Relaxed structures: Ge3N4

In Ge3N4, one N atom in 16 (site 1 of 2) was replaced by C, O or Se. All runs used one cell of 28 atoms, in which the atoms and the lattice relaxed.

C substituting for N (site 1 of 2) in Ge3N4 (P63/m), 1 in 16, spin-polarized, relaxed in PBEsol (GPAW):
{"group": "P-6", "cell": {"a": 8.152, "c": 6.182}, "sites": [["C", "1d", "1/3", "2/3", 0.5], ["Ge", "3j", 0.1697, 0.4051, 0], ["Ge", "3k", 0.1673, 0.399, 0.5], ["Ge", "6l", 0.4075, 0.2368, 0.2492], ["N", "1c", "1/3", "2/3", 0], ["N", "2i", "2/3", "1/3", 0.2502], ["N", "3j", 0.3361, 0.3109, 0], ["N", "3k", 0.327, 0.2966, 0.5], ["N", "6l", 0.0249, 0.3258, 0.248]]}

O substituting for N (site 1 of 2) in Ge3N4 (P63/m), 1 in 16, relaxed in PBEsol (GPAW):
{"group": "P-6", "cell": {"a": 8.152, "c": 6.228}, "sites": [["Ge", "3j", 0.396, 0.1647, 0], ["Ge", "3k", 0.4068, 0.1715, 0.5], ["Ge", "6l", 0.1708, 0.763, 0.2512], ["N", "1f", "2/3", "1/3", 0.5], ["N", "2h", "1/3", "2/3", 0.2495], ["N", "3j", 0.0282, 0.6981, 0], ["N", "3k", 0.0261, 0.695, 0.5], ["N", "6l", 0.332, 0.0261, 0.2515], ["O", "1e", "2/3", "1/3", 0]]}

Se substituting for N (site 1 of 2) in Ge3N4 (P63/m), 1 in 16, relaxed in PBEsol (GPAW):
{"group": "P-6", "cell": {"a": 8.28, "c": 6.291}, "sites": [["Ge", "3j", 0.4086, 0.2369, 0], ["Ge", "3k", 0.341, 0.2062, 0.5], ["Ge", "6l", 0.1692, 0.411, 0.2423], ["N", "1e", "2/3", "1/3", 0], ["N", "2h", "1/3", "2/3", 0.2498], ["N", "3j", 0.0192, 0.3533, 0], ["N", "3k", 0.0403, 0.3284, 0.5], ["N", "6l", 0.3031, 0.2848, 0.2379], ["Se", "1f", "2/3", "1/3", 0.5]]}
